Relaxed structures: ZnO

In ZnO, a fraction x of the O atoms was replaced by S. Every composition used one cell of 8 atoms with 4 of these sites, and the atoms and the lattice relaxed.

Zn4SO3 (P-43m), relaxed in PBE (GPAW):
{"group": "P-43m", "cell": {"a": 4.821}, "sites": [["O", "3c", 0, 0.5, 0.5], ["S", "1a", 0, 0, 0], ["Zn", "4e", 0.2707, 0.2707, 0.7293]]}

Zn2SO (P-4m2), relaxed in PBE (GPAW):
{"group": "P-4m2", "cell": {"a": 3.589, "c": 4.929}, "sites": [["O", "1c", 0.5, 0.5, 0.5], ["S", "1a", 0, 0, 0], ["Zn", "2g", 0, 0.5, 0.2939]]}

Zn4S3O (P-43m), relaxed in PBE (GPAW):
{"group": "P-43m", "cell": {"a": 5.236}, "sites": [["O", "1a", 0, 0, 0], ["S", "3c", 0, 0.5, 0.5], ["Zn", "4e", 0.2287, 0.2287, 0.7713]]}
